Relaxed structures: WMoAs2Br2

In WMoAs2Br2, one Br atom in 8 (next to 3 Mo) was replaced by S or Se. All runs used one cell of 24 atoms, in which the atoms and the lattice relaxed.

WMoAs2Br2 (P3m1), relaxed in HSE06+D3(BJ) (VASP):
{"group": "P3m1", "cell": {"a": 3.211, "c": 12.719}, "sites": [["As", "1a", 0, 0, 0.1147], ["As", "1c", "2/3", "1/3", 0.6136], ["Br", "1a", 0, 0, 0.3865], ["Br", "1c", "2/3", "1/3", 0.8875], ["Mo", "1c", "2/3", "1/3", 0.2495], ["W", "1a", 0, 0, 0.7482]]}

S substituting for Br (next to 3 Mo) in WMoAs2Br2 (P3m1), 1 in 8, relaxed in r2SCAN+D3(BJ) (VASP):
{"group": "P3m1", "cell": {"a": 6.569, "c": 12.986}, "sites": [["As", "1a", 0, 0, 0.1161], ["As", "1c", "2/3", "1/3", 0.619], ["As", "3d", 0.1659, 0.3319, 0.6183], ["As", "3d", 0.5018, 0.0037, 0.1195], ["Br", "1c", "2/3", "1/3", 0.8865], ["Br", "3d", 0.0006, 0.5003, 0.3844], ["Br", "3d", 0.1669, 0.3337, 0.887], ["Mo", "1c", "2/3", "1/3", 0.2471], ["Mo", "3d", 0.1642, 0.3285, 0.2488], ["S", "1a", 0, 0, 0.3615], ["W", "1a", 0, 0, 0.7493], ["W", "3d", 0.0008, 0.5004, 0.7487]]}

S substituting for Br (next to 3 Mo) in WMoAs2Br2 (P3m1), 1 in 8, relaxed in rev-vdW-DF2 (VASP):
{"group": "P3m1", "cell": {"a": 6.568, "c": 12.976}, "sites": [["As", "1a", 0, 0, 0.115], ["As", "1c", "2/3", "1/3", 0.6169], ["As", "3d", 0.1659, 0.3317, 0.6161], ["As", "3d", 0.5017, 0.0034, 0.1179], ["Br", "1c", "2/3", "1/3", 0.8879], ["Br", "3d", 0.0005, 0.5003, 0.3859], ["Br", "3d", 0.1668, 0.3337, 0.8885], ["Mo", "1c", "2/3", "1/3", 0.2476], ["Mo", "3d", 0.1643, 0.3286, 0.2496], ["S", "1a", 0, 0, 0.3637], ["W", "1a", 0, 0, 0.7492], ["W", "3d", 0.001, 0.5005, 0.7485]]}

S substituting for Br (next to 3 Mo) in WMoAs2Br2 (P3m1), 1 in 8, relaxed in HSE06+D3(BJ) (VASP):
{"group": "P3m1", "cell": {"a": 6.435, "c": 12.481}, "sites": [["As", "1a", 0, 0, 0.1129], ["As", "1c", "2/3", "1/3", 0.6129], ["As", "3d", 0.1655, 0.3311, 0.6121], ["As", "3d", 0.5014, 0.0028, 0.1152], ["Br", "1c", "2/3", "1/3", 0.8904], ["Br", "3d", 0.0006, 0.5003, 0.3892], ["Br", "3d", 0.1669, 0.3338, 0.8909], ["Mo", "1c", "2/3", "1/3", 0.2484], ["Mo", "3d", 0.1645, 0.329, 0.2503], ["S", "1a", 0, 0, 0.3683], ["W", "1a", 0, 0, 0.749], ["W", "3d", 0.0007, 0.5004, 0.7482]]}

Se substituting for Br (next to 3 Mo) in WMoAs2Br2 (P3m1), 1 in 8, relaxed in r2SCAN+D3(BJ) (VASP):
{"group": "P3m1", "cell": {"a": 6.59, "c": 12.96}, "sites": [["As", "1a", 0, 0, 0.117], ["As", "1c", "2/3", "1/3", 0.619], ["As", "3d", 0.1662, 0.3324, 0.6186], ["As", "3d", 0.5018, 0.0036, 0.1182], ["Br", "1c", "2/3", "1/3", 0.8866], ["Br", "3d", 0.001, 0.5005, 0.3828], ["Br", "3d", 0.1667, 0.3335, 0.887], ["Mo", "1c", "2/3", "1/3", 0.2457], ["Mo", "3d", 0.1657, 0.3315, 0.2472], ["Se", "1a", 0, 0, 0.3741], ["W", "1a", 0, 0, 0.7492], ["W", "3d", 0.0005, 0.5002, 0.7489]]}

Se substituting for Br (next to 3 Mo) in WMoAs2Br2 (P3m1), 1 in 8, relaxed in rev-vdW-DF2 (VASP):
{"group": "P3m1", "cell": {"a": 6.592, "c": 12.933}, "sites": [["As", "1a", 0, 0, 0.1157], ["As", "1c", "2/3", "1/3", 0.6166], ["As", "3d", 0.1661, 0.3322, 0.6161], ["As", "3d", 0.5017, 0.0033, 0.1167], ["Br", "1c", "2/3", "1/3", 0.8879], ["Br", "3d", 0.001, 0.5005, 0.3847], ["Br", "3d", 0.1668, 0.3335, 0.8884], ["Mo", "1c", "2/3", "1/3", 0.2464], ["Mo", "3d", 0.1657, 0.3314, 0.2482], ["Se", "1a", 0, 0, 0.3774], ["W", "1a", 0, 0, 0.7488], ["W", "3d", 0.0006, 0.5003, 0.7483]]}

Se substituting for Br (next to 3 Mo) in WMoAs2Br2 (P3m1), 1 in 8, relaxed in HSE06+D3(BJ) (VASP):
{"group": "P3m1", "cell": {"a": 6.452, "c": 12.453}, "sites": [["As", "1a", 0, 0, 0.1135], ["As", "1c", "2/3", "1/3", 0.6127], ["As", "3d", 0.1658, 0.3316, 0.6121], ["As", "3d", 0.5013, 0.0026, 0.1141], ["Br", "1c", "2/3", "1/3", 0.8902], ["Br", "3d", 0.0011, 0.5006, 0.388], ["Br", "3d", 0.1668, 0.3336, 0.8907], ["Mo", "1c", "2/3", "1/3", 0.2473], ["Mo", "3d", 0.1658, 0.3315, 0.2491], ["Se", "1a", 0, 0, 0.3816], ["W", "1a", 0, 0, 0.7486], ["W", "3d", 0.0006, 0.5003, 0.748]]}
